Tetragonal LaYAgAl from first principles

This crystal was derived from LaYAgZn (P4mm) by replacing Zn by Al.

How was it computed?
r2SCAN: meta-GGA DFT (our DFT code), gave the structure
PBEsol: plane-wave DFT (our DFT code), relaxed for itself

Computing times, on virtual CPUs of a shared AMD EPYC server
Method | k-points | One run
r2SCAN (our DFT code) | 10×10×5 | 39 s on 1 CPU
PBEsol (our DFT code) | 10×10×5 | 21 s on 1 CPU
TPSS (VASP) | 10×10×5 | not given
SCAN+rVV10 (VASP) | 10×10×5 | not given
HSE06 (our DFT code) | 8×8×4 | 78 s on 2 CPUs
One run is the wall time to compute the 4-atom cell from scratch, at fixed geometry with those k-points, plus any analysis of its bands, orbitals and charges, which differs between methods.

The plasma energy is the unscreened one, from the bands' slopes on the Fermi surface, which was sampled on a fine grid of its own, and not on the k-mesh. It is not the plasmon's energy, which is shifted by transitions between bands. Among metals that have been measured, Drude fits to optical data mostly come within 10% of such values for simple and noble metals. They are up to about 40% lower for transition metals and their compounds, and lower still for strongly correlated ones. The mean over directions is a root mean square. The product ρλ of resistivity and mean free path follows from the Fermi surface alone, which was sampled on a fine grid of its own, and not on the k-mesh. It assumes one mean free path λ for all electrons, and gives neither ρ nor λ by itself. The smaller it is, the less resistivity a thin film's or wire's surfaces add. As a guide to real films it is rough: among metals that have been measured, fits to resistivity against thickness match it for some, and are larger for most, at times tenfold. The mean over directions is a harmonic one.

Where are the atoms?
data_LaYAgAl
_symmetry_space_group_name_H-M 'P4mm'
_symmetry_Int_Tables_number 99
_cell_length_a 3.626
_cell_length_b 3.626
_cell_length_c 7.794
_cell_angle_alpha 90
_cell_angle_beta 90
_cell_angle_gamma 90
loop_
_atom_site_label
_atom_site_fract_x
_atom_site_fract_y
_atom_site_fract_z
Al1 0.5 0.5 0.2608
Y1 0 0 0.4948
Ag1 0.5 0.5 0.7079
La1 0 0 0.9976

What is known of its stability?
At 0 K, PBEsol finds an imaginary vibration in a supercell of 128 atoms, which may only come from too few k-points.

What does the calculation predict?
Method | Formation energy (eV/atom) | Volume per atom (Å³) | Drude plasma energy (mean over directions), in eV | Resistivity times mean free path, ρλ (mean over directions), in 10⁻¹⁶ Ω m²
r2SCAN | −0.383 | 25.61 | 3.46 | 18.1
PBEsol | −0.353 | 24.57 | 3.37 | 18.2

It has no band gap in r2SCAN, and the states at the Fermi level are mainly La d and Y d. It has none in HSE06 either.